Relaxed structures from a DFT study of interstitial N in LiTaO3 (R3c)

They can include metastable forms and reference structures, such as a clean host or a free molecule. Learned potentials proposed many of the starting structures, and made any amorphous part.

A periodic cell (Li16NO48Ta16, charge -3), relaxed in r2SCAN:
81
Lattice="5.1374 -8.8982 0 -5.1374 -8.8982 0 -5.1374 -2.9661 -9.201" pbc="T T T"
Li -2.624 -7.456 -9.175
Ta -5.164 -5.946 -8.578
Ta -5.145 -14.871 -8.485
Ta -7.69 -10.383 -8.509
Ta -2.604 -10.338 -8.504
O -4.529 -4.397 -7.606
O -4.163 -19.445 -7.47
O -4.16 -16.158 -7.453
O -1.664 -15.059 -7.522
O -4.492 -13.306 -7.488
O -6.68 -11.669 -7.488
O -4.203 -10.544 -7.457
O -7.051 -8.879 -7.454
O -1.896 -8.817 -7.506
O -4.114 -7.224 -7.502
O -6.76 -15.003 -7.442
O -1.547 -11.648 -7.398
Li -2.567 -13.328 -7.027
Li -5.104 -8.854 -6.881
Li -2.609 -4.447 -6.938
Li -0.067 -8.892 -6.692
Ta -2.561 -16.281 -6.18
Ta -5.102 -11.892 -6.173
Ta -0.032 -11.915 -6.245
Ta -2.548 -7.382 -6.146
O -3.37 -3.33 -5.567
O -3.545 -17.603 -5.178
O -3.201 -14.755 -5.218
O -0.934 -13.228 -5.178
O -3.454 -12.041 -5.188
Li -7.781 -10.395 -5.238
O -0.564 -10.393 -5.175
O -5.801 -10.324 -5.2
O -3.592 -8.712 -5.159
O -6.066 -7.596 -5.178
O -6.113 -13.101 -5.124
O -0.975 -7.724 -5.145
O -3.146 -5.916 -5.093
Li -2.48 -10.301 -4.588
Li -0.083 -6.029 -4.551
Li -5.046 -5.941 -4.515
Ta -2.544 -13.35 -3.855
Ta -5.187 -8.931 -3.872
Ta -2.676 -4.02 -3.856
Ta 0.243 -9.205 -3.716
N 1.501 -10.94 -3.472
Li -2.486 -7.355 -3.279
O -1.64 -9.212 -2.976
O 0.632 -7.29 -3.046
O -1.539 -14.672 -2.883
O 0.932 -13.581 -2.895
O -4.147 -13.543 -2.872
O -1.885 -11.842 -2.882
O -4.156 -10.212 -2.887
O -4.47 -7.377 -2.91
O -1.588 -5.66 -2.908
O -1.636 -17.9 -2.819
O -1.592 -3.037 -2.655
Li 0.04 -11.937 -2.263
Li -4.965 -11.881 -2.179
Li 2.502 -7.336 -2.235
O 0.665 -9.463 -1.874
Ta 2.465 -10.415 -1.729
Ta -0.113 -6.006 -1.722
Ta 0.067 -14.872 -1.56
Ta -2.562 -10.325 -1.589
O -3.568 -11.734 -0.663
O 1.65 -6.224 -0.654
O -0.643 -13.31 -0.598
O 1.527 -11.731 -0.589
O -3.253 -8.869 -0.562
O -0.983 -7.298 -0.604
O -0.931 -1.762 -0.599
O -0.908 -16.117 -0.538
O -1.047 -10.622 -0.477
O -3.461 -6.066 -0.544
O -0.59 -4.509 -0.55
O 2.253 -8.927 -0.347
Li 0.097 -8.941 -0.12
Li 5.033 -8.983 -0.009
Li -2.515 -4.41 -0.043

A periodic cell (Li16NO48Ta16, charge -1), relaxed in r2SCAN:
81
Lattice="5.1374 -8.8982 0 -5.1374 -8.8982 0 -5.1374 -2.9661 -9.201" pbc="T T T"
Li -2.558 -16.301 -9.152
Li -5.141 -11.827 -9.178
Li -5.11 -2.983 -9.174
Ta -5.15 -14.825 -8.499
Ta -7.713 -10.368 -8.493
Ta -2.578 -10.362 -8.483
Ta -5.149 -5.902 -8.46
O -4.512 -4.328 -7.56
O -4.196 -19.439 -7.481
O -4.161 -16.144 -7.504
O -6.794 -15.022 -7.524
O -1.694 -15.017 -7.531
O -4.488 -13.292 -7.526
O -6.701 -11.686 -7.516
O -4.22 -10.566 -7.516
O -7.069 -8.822 -7.52
O -1.936 -8.825 -7.52
O -4.17 -7.22 -7.469
O -1.604 -11.668 -7.44
Li -2.596 -13.354 -6.948
Li -5.157 -8.879 -6.858
Li -0.012 -8.894 -6.888
Li -2.604 -4.42 -6.901
Ta -2.568 -16.299 -6.18
Ta -5.142 -11.877 -6.192
Ta 0.003 -11.83 -6.169
Ta -2.56 -7.403 -6.181
O -0.876 -13.613 -5.457
O -0.604 -10.101 -5.352
O -3.424 -3.167 -5.266
O -3.524 -17.604 -5.167
O -3.268 -14.795 -5.196
O -6.112 -13.194 -5.211
O -3.492 -12.083 -5.239
O -5.767 -10.336 -5.214
O -3.555 -8.731 -5.2
O -6.057 -7.632 -5.224
O -0.935 -7.526 -5.182
O -3.201 -5.866 -5.22
Li -2.493 -10.395 -4.773
Li 2.574 -10.369 -4.58
N -0.876 -12.451 -4.509
Li -5.032 -6.083 -4.519
Li 0.003 -5.912 -4.524
Ta -2.544 -13.364 -3.92
Ta -5.146 -8.917 -3.87
Ta -0.013 -8.88 -3.909
Ta -2.564 -4.432 -3.897
O -1.67 -17.988 -2.922
O -1.567 -14.691 -2.898
O 0.971 -13.584 -2.891
O -4.227 -13.526 -2.894
O 0.965 -10.224 -2.928
O -1.647 -9.116 -2.906
O -4.496 -7.357 -2.929
O 0.64 -7.351 -2.908
O -1.559 -5.75 -2.913
O -1.929 -2.891 -2.929
O -4.191 -10.184 -2.845
O -2.151 -11.869 -2.638
Li -0.104 -11.941 -2.528
Li -2.565 -7.402 -2.256
Li 2.545 -7.415 -2.299
Li 0.006 -2.959 -2.256
Ta -0.008 -14.834 -1.575
Ta -2.565 -10.367 -1.558
Ta 2.539 -10.383 -1.588
Ta 0.01 -5.892 -1.597
O -0.983 -16.16 -0.58
O -0.651 -13.291 -0.625
O 1.565 -11.699 -0.604
O -0.934 -10.53 -0.557
O -3.245 -8.78 -0.609
O 1.92 -8.831 -0.619
O -1.001 -7.221 -0.611
O -3.497 -6.104 -0.603
O 1.651 -6.113 -0.602
O -0.641 -4.372 -0.607
O -0.97 -1.668 -0.604
O -3.604 -11.622 -0.5
Li -2.583 -13.293 -0.048

A periodic cell (Li16NO48Ta16, charge +1, atomic moments summing to 1.6 μB), relaxed in r2SCAN:
81
Lattice="5.1374 -8.8982 0 -5.1374 -8.8982 0 -5.1374 -2.9661 -9.201" pbc="T T T"
Li -2.607 -16.313 -9.153
Li -5.11 -11.875 -9.177
Li -2.531 -7.426 -9.142
Ta -5.133 -14.82 -8.485
Ta -7.686 -10.373 -8.497
Ta -2.531 -10.393 -8.463
Ta -5.141 -6.029 -8.533
O -1.464 -11.754 -7.592
O -1.883 -8.826 -7.556
O -4.313 -4.51 -7.565
O -4.184 -19.512 -7.509
O -4.102 -16.145 -7.527
O -6.751 -15.062 -7.497
O -1.605 -15.019 -7.497
O -4.489 -13.291 -7.533
O -6.689 -11.707 -7.528
O -4.159 -10.593 -7.474
O -7.042 -8.853 -7.506
O -4.116 -7.285 -7.525
Li -5.072 -17.756 -6.97
Li -2.585 -13.334 -6.873
Li -7.565 -13.417 -6.849
Li -5.117 -8.916 -6.828
Ta 0.154 -12.123 -6.371
Ta -2.569 -16.316 -6.183
Ta -5.165 -11.862 -6.198
Ta -2.562 -7.447 -6.16
O -1.744 -10.342 -5.5
O -0.98 -13.182 -5.254
O -3.565 -17.632 -5.2
O -3.208 -14.794 -5.207
O -6.161 -13.198 -5.237
O -3.557 -12.172 -5.207
N -0.534 -10.377 -5.219
O -5.746 -10.331 -5.193
O -3.632 -8.689 -5.192
O -0.912 -7.663 -5.18
O -6.07 -7.594 -5.191
O -3.183 -5.892 -5.218
O -3.466 -3.183 -5.225
Li -5.136 -14.787 -4.626
Li 2.557 -10.395 -4.566
Li -5.108 -5.924 -4.547
Li -3.139 -10.522 -4.38
Ta -2.563 -13.363 -3.882
Ta -5.193 -8.826 -3.852
Ta -2.538 -4.461 -3.863
Ta 0.071 -8.786 -3.776
O -1.955 -11.786 -2.958
O -1.672 -17.971 -2.887
O -1.534 -14.656 -2.92
O -4.191 -13.543 -2.882
O 0.94 -13.538 -2.921
O -4.165 -10.161 -2.874
O 1.018 -10.21 -2.91
O -1.574 -9.077 -2.869
O -4.473 -7.337 -2.903
O 0.764 -7.308 -2.87
O -1.526 -5.783 -2.916
O -1.905 -2.913 -2.918
Li -5.117 -11.83 -2.304
Li -0.002 -11.843 -2.328
Li -2.553 -7.419 -2.282
Li -2.498 -16.28 -2.188
Ta 0.021 -14.798 -1.574
Ta -2.556 -10.383 -1.573
Ta 2.578 -10.396 -1.56
Ta 0.034 -5.922 -1.559
O -0.996 -16.13 -0.638
O -0.635 -13.279 -0.625
O -3.562 -11.727 -0.646
O 1.582 -11.71 -0.61
O -0.918 -10.589 -0.606
O 1.949 -8.852 -0.597
O -3.197 -8.838 -0.627
O -0.972 -7.253 -0.613
O -3.479 -6.123 -0.594
O 1.655 -6.139 -0.575
O -0.676 -4.41 -0.608
O -0.903 -1.7 -0.607
Li -5.143 -8.878 -0.143

A periodic cell (Li16NO48Ta16, charge +3), relaxed in r2SCAN:
81
Lattice="5.1374 -8.8982 0 -5.1374 -8.8982 0 -5.1374 -2.9661 -9.201" pbc="T T T"
Li -2.631 -16.325 -9.122
Li -7.647 -16.175 -9.144
Li -5.13 -11.879 -9.109
Ta -2.717 -10.191 -8.673
Ta -5.1 -14.807 -8.465
Ta -7.695 -10.398 -8.466
Ta -5.164 -6.024 -8.526
O -4.088 -16.133 -7.512
O -6.737 -15.078 -7.496
O -1.608 -15.033 -7.469
O -4.475 -13.288 -7.481
O -6.682 -11.71 -7.491
O -4.198 -10.568 -7.513
O -7.063 -8.867 -7.477
O -1.891 -8.832 -7.521
O -4.122 -7.274 -7.514
O -4.302 -4.522 -7.534
O -4.206 -19.551 -7.444
Li -5.068 -17.74 -7.094
O -1.621 -11.445 -7.083
Li -7.447 -13.438 -6.895
Li -2.646 -13.485 -6.763
Li -5.138 -8.898 -6.826
Ta 0.346 -12.175 -6.281
Ta -2.567 -16.35 -6.165
Ta -5.129 -11.831 -6.162
Ta -2.576 -7.401 -6.157
N -1.835 -10.583 -6.096
O -0.784 -10.497 -5.377
O -3.63 -17.665 -5.212
O -3.174 -14.776 -5.212
O -6.121 -13.173 -5.192
O -0.911 -13.169 -5.226
O -3.494 -12.081 -5.161
O -5.764 -10.313 -5.19
O -3.599 -8.676 -5.166
O -0.927 -7.675 -5.173
O -6.085 -7.608 -5.155
O -3.182 -5.833 -5.22
O -3.378 -3.104 -5.116
Li -5.102 -14.792 -4.772
Li -2.539 -19.211 -4.517
Li 0.016 -14.847 -4.514
Li -2.833 -10.33 -4.316
Ta -2.552 -13.351 -3.859
Ta -5.152 -8.864 -3.858
Ta 0.049 -8.783 -3.79
Ta -2.512 -4.459 -3.824
O -1.65 -18.008 -2.869
O -1.527 -14.651 -2.9
O -4.2 -13.569 -2.902
O 0.975 -13.56 -2.879
O -1.911 -11.798 -2.921
O -4.135 -10.172 -2.864
O 1.006 -10.212 -2.919
O -1.62 -9.135 -2.936
O -1.555 -5.854 -2.91
O -4.508 -7.375 -2.838
O 0.732 -7.37 -2.818
O -1.877 -2.941 -2.841
Li -2.471 -16.295 -2.44
Li 0.023 -11.862 -2.278
Li -5.068 -11.827 -2.344
Li -2.606 -7.492 -2.274
Ta 2.573 -10.401 -1.555
Ta -0.087 -5.895 -1.61
Ta 0.019 -14.791 -1.543
Ta -2.528 -10.408 -1.548
O -1.012 -16.137 -0.565
O -0.636 -13.273 -0.601
O -3.588 -11.713 -0.642
O 1.572 -11.708 -0.603
O -0.905 -10.574 -0.569
Li -5.093 -8.873 -0.626
O -3.155 -8.832 -0.631
O -0.962 -7.232 -0.57
O 1.631 -5.991 -0.607
O -0.709 -4.398 -0.609
O 1.971 -8.843 -0.526
O -3.505 -6.141 -0.54
O -0.935 -1.655 -0.535

A periodic cell (Li16NO48Ta16, charge -2, atomic moments summing to 0.8 μB), relaxed in r2SCAN:
81
Lattice="5.1374 -8.8982 0 -5.1374 -8.8982 0 -5.1374 -2.9661 -9.201" pbc="T T T"
Li -5.182 -11.832 -9.164
Li -2.607 -7.437 -9.185
Li -0.022 -11.821 -9.035
Ta -5.129 -14.841 -8.473
Ta -2.581 -10.383 -8.459
Ta -5.191 -5.949 -8.478
Ta -7.72 -10.378 -8.417
O -6.611 -11.757 -7.614
O -4.226 -19.542 -7.487
O -4.194 -16.17 -7.461
O -1.668 -15.051 -7.485
O -6.796 -15.001 -7.5
O -4.458 -13.326 -7.491
O -1.565 -11.646 -7.493
O -4.222 -10.571 -7.494
O -1.939 -8.814 -7.52
O -4.163 -7.257 -7.507
O -4.525 -4.449 -7.452
O -7.043 -8.918 -7.399
Li -7.699 -13.3 -6.97
Li -2.519 -13.296 -6.952
Li -0.032 -8.985 -6.876
Li -5.137 -8.917 -6.833
Ta -2.612 -16.305 -6.188
Ta -5.177 -11.877 -6.173
Ta -2.573 -7.395 -6.19
Ta 0.075 -11.922 -6.043
O -3.077 -2.958 -5.557
O -1.274 -13.282 -5.442
O -0.663 -10.277 -5.255
O -3.59 -17.641 -5.194
O -6.112 -13.202 -5.19
O -3.546 -12.02 -5.173
O -5.761 -10.314 -5.213
O -3.579 -8.71 -5.202
O -6.092 -7.602 -5.179
O -0.957 -7.585 -5.188
O -3.233 -5.874 -5.208
O -3.301 -14.851 -5.148
Li -0.097 -14.742 -4.712
Li -2.575 -10.367 -4.568
Li -7.647 -10.287 -4.591
Li -0.078 -5.915 -4.503
N 0.603 -12.468 -4.212
Ta -2.708 -4.315 -3.989
Ta -2.58 -13.325 -3.941
Ta -5.141 -8.871 -3.869
Ta -0.029 -8.898 -3.895
O -1.462 -14.594 -2.95
O -1.662 -17.967 -2.906
O -4.184 -13.546 -2.903
O -1.95 -11.807 -2.936
O -4.163 -10.219 -2.899
O 0.978 -10.135 -2.851
O -1.674 -9.099 -2.909
O -4.478 -7.402 -2.858
O 0.634 -7.365 -2.915
O -1.535 -5.718 -2.92
O -1.943 -2.86 -2.904
O 1.263 -13.727 -2.437
Li 0.029 -11.864 -2.37
Li -2.551 -7.356 -2.287
Li -0.013 -2.984 -2.322
Li 2.545 -7.371 -2.223
Ta -2.588 -10.383 -1.564
Ta 2.564 -10.352 -1.578
Ta -0.044 -5.929 -1.633
Ta -0.016 -14.844 -1.541
Li -2.651 -4.526 -0.832
O -1.043 -16.203 -0.614
O -0.684 -13.32 -0.558
O -3.592 -11.704 -0.598
O 1.558 -11.68 -0.603
O -0.939 -10.602 -0.604
O -3.22 -8.893 -0.572
O 1.889 -8.842 -0.59
O -1.051 -7.224 -0.625
O 1.627 -6.133 -0.628
O -0.668 -4.373 -0.643
O -0.951 -1.652 -0.56
O -3.574 -6.224 -0.422

A periodic cell (Li16NO48Ta16, atomic moments summing to 0.8 μB), relaxed in r2SCAN:
81
Lattice="5.1374 -8.8982 0 -5.1374 -8.8982 0 -5.1374 -2.9661 -9.201" pbc="T T T"
Li -2.545 -16.257 -9.147
Li -5.142 -11.857 -9.123
Li -2.581 -7.405 -9.149
Ta -5.157 -14.82 -8.473
Ta -2.574 -10.385 -8.458
Ta -7.697 -10.339 -8.47
Ta -5.126 -5.887 -8.499
O -4.388 -4.267 -7.754
O -1.664 -14.997 -7.571
O -4.224 -19.366 -7.521
O -4.14 -16.098 -7.473
O -6.798 -15.026 -7.516
O -4.522 -13.271 -7.503
O -6.735 -11.662 -7.485
O -1.588 -11.719 -7.484
O -4.216 -10.574 -7.485
O -7.052 -8.803 -7.513
O -1.937 -8.837 -7.512
O -4.15 -7.197 -7.486
Li -2.639 -13.358 -6.915
Li -7.684 -13.342 -6.898
Li -5.139 -8.869 -6.859
Li -0.016 -8.848 -6.831
Ta 0.102 -11.833 -6.288
Ta -2.534 -16.265 -6.175
Ta -2.578 -7.414 -6.173
Ta -5.149 -11.86 -6.149
O -0.443 -13.73 -5.674
O -0.573 -10.209 -5.289
O -3.529 -17.539 -5.172
O -3.119 -14.682 -5.213
O -6.141 -13.19 -5.192
O -5.815 -10.318 -5.2
O -3.569 -8.73 -5.193
O -6.039 -7.623 -5.214
O -0.922 -7.564 -5.217
O -3.175 -5.881 -5.196
O -3.46 -3.148 -5.239
O -3.55 -12.031 -5.135
N -1.067 -12.803 -4.932
Li -2.503 -10.391 -4.62
Li 2.548 -10.352 -4.561
Li -0.014 -5.934 -4.572
Li -4.97 -6.152 -4.445
Ta -5.163 -8.925 -3.867
Ta -0.024 -8.89 -3.917
Ta -2.578 -4.448 -3.861
Ta -2.701 -13.345 -3.727
O -1.673 -17.978 -2.908
O 0.882 -13.552 -2.937
O -4.385 -13.491 -2.881
O -4.169 -10.199 -2.868
O 0.979 -10.2 -2.92
O -1.66 -9.099 -2.925
O -4.529 -7.354 -2.908
O 0.617 -7.313 -2.926
O -1.637 -5.768 -2.855
O -1.957 -2.899 -2.916
O -1.638 -14.652 -2.847
O -1.976 -11.804 -2.842
Li -0.032 -11.865 -2.322
Li -2.604 -7.429 -2.274
Li 2.52 -7.419 -2.256
Li -0.073 -2.918 -2.215
Ta -0.005 -14.822 -1.551
Ta 2.527 -10.367 -1.585
Ta -2.574 -10.342 -1.557
Ta -0.029 -5.943 -1.551
O -0.947 -1.687 -0.655
O -0.996 -16.144 -0.584
O -0.657 -13.281 -0.602
O -3.569 -11.701 -0.627
O 1.544 -11.686 -0.606
O -0.94 -10.544 -0.579
O -3.215 -8.778 -0.639
O 1.91 -8.832 -0.603
O -1.005 -7.266 -0.581
O -3.494 -6.084 -0.605
O 1.626 -6.132 -0.592
O -0.641 -4.392 -0.585
Li -5.117 -8.922 -0.068

A periodic cell (Li16NO48Ta16, charge +2, atomic moments summing to 0.8 μB), relaxed in r2SCAN:
81
Lattice="5.1374 -8.8982 0 -5.1374 -8.8982 0 -5.1374 -2.9661 -9.201" pbc="T T T"
Li -2.615 -16.326 -9.131
Li -7.652 -16.231 -9.136
Li -5.115 -11.878 -9.122
Ta -2.666 -10.211 -8.599
Ta -5.114 -14.812 -8.459
Ta -7.682 -10.393 -8.479
Ta -5.166 -6.014 -8.528
O -1.927 -8.723 -7.615
O -4.171 -19.546 -7.487
O -4.112 -16.149 -7.507
O -6.745 -15.027 -7.49
O -1.629 -15.019 -7.495
O -4.469 -13.285 -7.495
O -6.681 -11.717 -7.507
O -4.192 -10.56 -7.489
O -7.047 -8.855 -7.5
O -4.144 -7.255 -7.505
O -4.367 -4.482 -7.547
Li -5.103 -17.786 -7.055
O -1.596 -11.333 -7.033
Li -7.51 -13.415 -6.876
Li -2.626 -13.429 -6.756
Li -5.139 -8.893 -6.823
Ta 0.283 -12.123 -6.27
Ta -2.564 -16.343 -6.173
Ta -5.14 -11.844 -6.167
Ta -2.577 -7.412 -6.168
N -1.767 -10.504 -5.906
O -0.55 -10.424 -5.306
O -3.576 -17.651 -5.194
O -3.182 -14.786 -5.215
O -6.138 -13.188 -5.201
O -0.936 -13.181 -5.224
O -3.553 -12.141 -5.15
O -5.766 -10.319 -5.189
O -3.623 -8.656 -5.172
O -0.927 -7.677 -5.197
O -6.08 -7.6 -5.168
O -3.186 -5.842 -5.226
O -3.389 -3.121 -5.148
Li -5.107 -14.809 -4.73
Li 2.6 -10.337 -4.519
Li -5.114 -5.943 -4.527
Li -2.895 -10.386 -4.342
Ta -2.552 -13.366 -3.865
Ta -5.169 -8.86 -3.859
Ta 0.037 -8.835 -3.827
Ta -2.52 -4.467 -3.838
O -1.63 -9.149 -2.957
O -1.66 -17.995 -2.869
O -1.538 -14.669 -2.891
O -4.2 -13.577 -2.898
O 0.958 -13.562 -2.898
O -1.924 -11.81 -2.928
O -4.151 -10.177 -2.868
O 1.013 -10.216 -2.9
O 0.699 -7.379 -2.86
O -1.562 -5.844 -2.906
O -1.889 -2.94 -2.86
O -4.504 -7.377 -2.844
Li -2.513 -16.298 -2.379
Li 0.018 -11.868 -2.282
Li -5.085 -11.843 -2.337
Li -2.594 -7.493 -2.283
Ta -2.527 -10.413 -1.557
Ta 2.568 -10.403 -1.553
Ta -0.056 -5.921 -1.613
Ta 0.019 -14.796 -1.548
O -3.149 -8.832 -0.651
O -0.986 -16.142 -0.554
O -0.628 -13.269 -0.611
O -3.571 -11.717 -0.632
O 1.582 -11.711 -0.595
O -0.897 -10.576 -0.59
Li -5.079 -8.884 -0.596
O -0.951 -7.257 -0.589
O -3.487 -6.135 -0.567
O 1.639 -6.06 -0.616
O -0.687 -4.406 -0.617
O -0.916 -1.666 -0.573
O 2 -8.858 -0.504

A periodic cell (Li16NO48Ta16, charge +3), relaxed in r2SCAN:
81
Lattice="5.1374 -8.8982 0 -5.1374 -8.8982 0 -5.1374 -2.9661 -9.201" pbc="T T T"
Li -10.215 -11.873 -9.144
Li -7.683 -7.445 -9.125
Ta -5.108 -14.877 -8.551
Ta -2.39 -10.327 -8.555
Ta -5.165 -5.843 -8.49
Ta -7.733 -10.386 -8.449
Li -5.246 -8.653 -8.049
O -4.405 -13.273 -7.569
O -4.06 -7.159 -7.586
O -4.217 -19.478 -7.476
O -4.154 -16.1 -7.477
O -1.616 -15.029 -7.467
O -6.748 -14.897 -7.463
O -6.638 -11.653 -7.451
O -1.571 -11.693 -7.491
O -7.125 -8.804 -7.54
O -1.886 -8.8 -7.545
O -4.492 -4.345 -7.52
O -4.071 -10.453 -7.179
Li -2.64 -4.32 -6.89
Li -2.491 -13.371 -6.836
Li 0.039 -8.881 -6.826
N -4.64 -9.43 -6.349
Ta -2.51 -7.244 -6.317
Ta -5.093 -12.141 -6.235
Ta -0.031 -11.858 -6.156
Ta -2.541 -16.322 -6.142
O -3.654 -8.907 -5.462
O -5.459 -10.185 -5.446
O -3.599 -17.622 -5.207
O -3.214 -14.79 -5.187
O -6.14 -13.233 -5.162
O -1.009 -13.185 -5.188
O -3.511 -12.129 -5.171
O -0.651 -10.334 -5.179
O -0.995 -7.634 -5.204
O -3.237 -5.912 -5.171
O -3.487 -3.193 -5.21
O -6.078 -7.601 -5.103
Li -0.014 -14.805 -4.651
Li -2.565 -10.488 -4.52
Li 2.343 -10.389 -4.493
Li 0.023 -5.998 -4.541
Ta -2.571 -13.374 -3.857
Ta -0.054 -8.877 -3.883
Ta -5.187 -8.8 -3.751
Ta -2.601 -4.423 -3.845
O -1.669 -17.975 -2.884
O -1.564 -14.687 -2.865
O -4.212 -13.544 -2.86
O 0.89 -13.497 -2.873
O -1.944 -11.805 -2.92
O -4.152 -10.176 -2.936
O 1.002 -10.174 -2.895
O -1.676 -9.078 -2.907
O -4.419 -7.335 -2.891
O 0.615 -7.341 -2.92
O -1.608 -5.746 -2.863
O -1.936 -2.871 -2.94
Li -0.049 -11.777 -2.39
Li -5.125 -11.822 -2.283
Li 2.51 -7.382 -2.336
Li -2.547 -7.412 -2.194
Ta 0.036 -14.757 -1.59
Ta -2.577 -10.377 -1.583
Ta -0.03 -5.918 -1.619
Ta 2.522 -10.362 -1.542
O -3.614 -11.671 -0.652
O -0.961 -16.166 -0.612
O -0.693 -13.309 -0.557
O 1.575 -11.734 -0.61
O -0.921 -10.598 -0.631
O -3.182 -8.836 -0.588
O -3.513 -6.131 -0.587
O -0.941 -1.659 -0.62
O 1.901 -8.844 -0.543
O -0.989 -7.212 -0.542
O 1.575 -6.171 -0.511
O -0.629 -4.441 -0.517
Li -0.057 -8.908 -0.191
Li 2.459 -4.427 -0.101

A periodic cell (Li16NO48Ta16, charge +2, atomic moments summing to 0.8 μB), relaxed in r2SCAN:
81
Lattice="5.1374 -8.8982 0 -5.1374 -8.8982 0 -5.1374 -2.9661 -9.201" pbc="T T T"
Li -2.602 -7.421 -9.099
Li -0.335 -11.933 -9.024
Ta -5.111 -14.853 -8.457
Ta -2.613 -10.366 -8.454
Ta -5.121 -5.952 -8.495
Ta -7.644 -10.316 -8.442
O -4.171 -19.539 -7.56
O -6.695 -11.742 -7.574
O -4.494 -4.399 -7.567
O -4.094 -16.162 -7.507
O -1.605 -15.085 -7.481
O -6.752 -15.044 -7.491
O -4.428 -13.32 -7.518
O -1.573 -11.7 -7.525
O -4.245 -10.581 -7.466
O -6.966 -8.878 -7.462
O -1.931 -8.869 -7.47
O -4.088 -7.252 -7.535
Li -5.048 -8.869 -6.957
Li -2.488 -13.362 -6.923
Li 0.014 -8.939 -6.896
Li -2.58 -4.46 -6.923
Ta -2.52 -16.339 -6.161
Ta -5.105 -11.969 -6.233
Ta 0.02 -11.881 -6.198
Ta -2.543 -7.417 -6.167
O -1.018 -13.218 -5.278
O -0.606 -10.338 -5.272
O -3.531 -17.682 -5.241
O -3.22 -14.836 -5.196
O -6.143 -13.232 -5.24
O -3.499 -12.116 -5.202
O -5.845 -10.428 -5.21
O -3.598 -8.724 -5.193
O -0.906 -7.629 -5.194
O -3.231 -5.913 -5.212
O -3.504 -3.222 -5.201
O -6.033 -7.645 -5.122
Li -2.533 -10.379 -4.723
Li -5.135 -5.888 -4.686
Li 2.494 -10.466 -4.554
Li -0.021 -5.967 -4.55
Ta -5.183 -9.141 -4.005
Ta -2.548 -13.463 -3.932
Ta 0.055 -8.912 -3.914
Ta -2.542 -4.488 -3.89
O -1.481 -14.741 -2.961
O -4.058 -10.369 -3.035
O 1.044 -10.252 -2.953
O -1.592 -9.212 -2.98
O -1.507 -5.799 -2.952
O -1.599 -18.042 -2.885
O 0.953 -13.7 -2.908
O -4.151 -13.577 -2.896
O -1.761 -11.945 -2.937
O 0.671 -7.403 -2.902
O -1.943 -2.96 -2.914
O -4.305 -7.723 -2.516
Li 0.17 -11.926 -2.353
Li -2.271 -7.485 -2.36
Li -2.514 -16.352 -2.26
Li -0.011 -3.017 -2.264
Ta -2.425 -10.626 -1.759
Ta 2.549 -10.391 -1.576
Ta 0.027 -5.934 -1.582
Ta -0.028 -14.763 -1.498
N -4.383 -8.539 -1.38
O -3.137 -8.772 -0.904
O -3.562 -11.69 -0.654
O 1.518 -11.734 -0.651
O -1.116 -16.046 -0.592
O -0.691 -13.274 -0.593
O -0.94 -10.58 -0.588
O 1.92 -8.863 -0.604
O -1.021 -7.263 -0.646
O 1.609 -6.122 -0.552
O -0.64 -4.412 -0.63
O -0.98 -1.758 -0.584
O -3.53 -6.103 -0.51
Li -0.028 -8.897 -0.055
Li 2.581 -13.298 -0.022

A periodic cell (Li16NO48Ta16, atomic moments summing to 0.8 μB), relaxed in r2SCAN:
81
Lattice="5.1374 -8.8982 0 -5.1374 -8.8982 0 -5.1374 -2.9661 -9.201" pbc="T T T"
Li -5.132 -11.859 -9.161
Li -2.548 -7.443 -9.15
Li -2.576 -16.309 -9.138
Ta -5.14 -14.825 -8.474
Ta -7.718 -10.381 -8.481
Ta -2.553 -10.409 -8.498
Ta -5.123 -5.955 -8.48
O -1.525 -11.859 -7.742
O -4.241 -19.483 -7.545
O -4.116 -16.139 -7.506
O -6.761 -15.058 -7.491
O -1.617 -15.023 -7.503
O -4.497 -13.287 -7.53
O -6.707 -11.696 -7.518
O -4.176 -10.599 -7.493
O -7.072 -8.853 -7.499
O -1.88 -8.867 -7.547
O -4.115 -7.276 -7.516
O -4.397 -4.445 -7.539
Li -5.098 -17.744 -6.95
Li -2.607 -13.378 -6.904
Li -5.127 -8.913 -6.864
Li -2.538 -4.462 -6.832
Ta -0.044 -11.971 -6.293
Ta -2.561 -16.308 -6.163
Ta -5.153 -11.86 -6.182
Ta -2.558 -7.47 -6.172
O -1.462 -10.632 -5.59
O -3.453 -3.285 -5.286
O -3.22 -14.768 -5.218
O -6.122 -13.21 -5.229
O -0.99 -13.242 -5.23
O -3.538 -12.11 -5.196
O -5.789 -10.328 -5.21
O -3.598 -8.748 -5.218
O -0.901 -7.692 -5.195
O -6.039 -7.591 -5.21
O -3.171 -5.959 -5.184
O -3.507 -17.586 -5.133
N -0.253 -10.364 -5.08
Li 2.518 -10.433 -4.616
Li -5.105 -5.932 -4.565
Li -0.009 -5.898 -4.588
Li -2.9 -10.416 -4.422
Ta -2.571 -13.35 -3.876
Ta -5.173 -8.863 -3.873
Ta -2.576 -4.435 -3.919
Ta 0.056 -8.773 -3.744
O -1.638 -17.978 -2.883
O -1.558 -14.654 -2.908
O -4.195 -13.501 -2.876
O 0.929 -13.54 -2.925
O -1.92 -11.785 -2.946
O -4.132 -10.193 -2.915
O 1.009 -10.184 -2.851
O -1.611 -9.068 -2.886
O -4.479 -7.351 -2.919
O 0.776 -7.255 -2.88
O -1.528 -5.765 -2.926
O -1.932 -2.899 -2.94
Li -5.147 -11.826 -2.287
Li 0.003 -11.844 -2.294
Li -2.567 -7.385 -2.27
Li -2.509 -16.278 -2.209
Ta 0.018 -14.806 -1.589
Ta -2.564 -10.389 -1.569
Ta 2.582 -10.396 -1.565
Ta -0.005 -5.899 -1.562
O -1.004 -16.13 -0.654
O -0.635 -13.28 -0.621
O -3.545 -11.721 -0.622
O 1.589 -11.707 -0.593
O -0.919 -10.58 -0.605
O -3.209 -8.844 -0.628
O 1.916 -8.842 -0.639
O -0.999 -7.239 -0.608
O -3.485 -6.119 -0.607
O 1.635 -6.132 -0.572
O -0.661 -4.388 -0.596
O -0.886 -1.711 -0.639
Li -0.023 -17.783 -0.057
